Relaxed structures: MgSnO2

Films of MgSnO2 with (010) faces were cut to different thicknesses. Each has the bulk's composition, and bare surfaces. Indices refer to the conventional cell of the ordered crystal (P21/m). The in-plane lattice was held at the bulk's, and all atoms relaxed.

The (010) surface of MgSnO2 (P21/m), 3.6 Å film, relaxed in PBEsol (VASP):
8
Lattice="7.4573 0.0056 0 -1.1346 4.8469 0 0 0 14.7793" pbc="T T F"
O 5.741 3.956 6.477
O 2.73 1.35 6.559
Mg 4.37 2.48 6.739
Sn 0.403 4.51 6.962
Sn 5.919 0.342 7.817
Mg 1.953 2.372 8.041
O 3.593 3.503 8.221
O 0.581 0.896 8.302

The (010) surface of MgSnO2 (P21/m), 7.1 Å film, relaxed in PBEsol (VASP):
16
Lattice="7.4573 0.0056 0 -1.1346 4.8469 0 0 0 18.3379" pbc="T T F"
O 6.085 3.545 6.517
O 3.01 0.937 6.555
Mg 4.695 2.055 6.713
Sn 0.753 4.03 6.84
Sn 5.118 4.831 7.859
Mg 2.299 1.878 8.151
O 3.917 3.08 8.2
O 0.947 0.369 8.329
O 5.376 4.483 10.009
O 2.406 1.772 10.138
Mg 4.024 2.974 10.187
Sn 1.205 0.022 10.478
Sn 5.569 0.823 11.497
Mg 1.628 2.798 11.624
O 0.238 1.308 11.821
O 3.312 3.916 11.783
